Relaxed structures: BaAl2SnO6

In BaAl2SnO6, every Sn atom was replaced by Zr or Hf. Each began in the structure of BaAl2SnO6, and the atoms and the lattice relaxed within its symmetry.

BaAl2SnO6 (I-42m), unstable to distortion according to a learned potential, relaxed in revTPSS (VASP):
{"group": "I-42m", "cell": {"a": 5.382, "c": 7.581}, "sites": [["Al", "4d", 0, 0.5, 0.25], ["Ba", "2b", 0, 0, 0.5], ["O", "4c", 0, 0.5, 0], ["O", "8i", 0.1868, 0.1868, 0.789], ["Sn", "2a", 0, 0, 0]]}

BaAl2ZrO6 (I-42m), unstable to distortion according to a learned potential, relaxed in r2SCAN (VASP):
{"group": "I-42m", "cell": {"a": 5.312, "c": 7.602}, "sites": [["Al", "4d", 0, 0.5, 0.25], ["Ba", "2b", 0, 0, 0.5], ["O", "4c", 0, 0.5, 0], ["O", "8i", 0.1858, 0.1858, 0.7883], ["Zr", "2a", 0, 0, 0]]}

BaAl2ZrO6 (I-42m), unstable to distortion according to a learned potential, relaxed in PBEsol (VASP):
{"group": "I-42m", "cell": {"a": 5.292, "c": 7.599}, "sites": [["Al", "4d", 0, 0.5, 0.25], ["Ba", "2b", 0, 0, 0.5], ["O", "4c", 0, 0.5, 0], ["O", "8i", 0.185, 0.185, 0.7887], ["Zr", "2a", 0, 0, 0]]}

BaAl2ZrO6 (I-42m), unstable to distortion according to a learned potential, relaxed in revTPSS (VASP):
{"group": "I-42m", "cell": {"a": 5.311, "c": 7.64}, "sites": [["Al", "4d", 0, 0.5, 0.25], ["Ba", "2b", 0, 0, 0.5], ["O", "4c", 0, 0.5, 0], ["O", "8i", 0.1864, 0.1864, 0.7881], ["Zr", "2a", 0, 0, 0]]}

BaAl2HfO6 (I-42m), unstable to distortion according to a learned potential, relaxed in revTPSS (VASP):
{"group": "I-42m", "cell": {"a": 5.308, "c": 7.613}, "sites": [["Al", "4d", 0, 0.5, 0.25], ["Ba", "2b", 0, 0, 0.5], ["Hf", "2a", 0, 0, 0], ["O", "4c", 0, 0.5, 0], ["O", "8i", 0.1844, 0.1844, 0.7904]]}
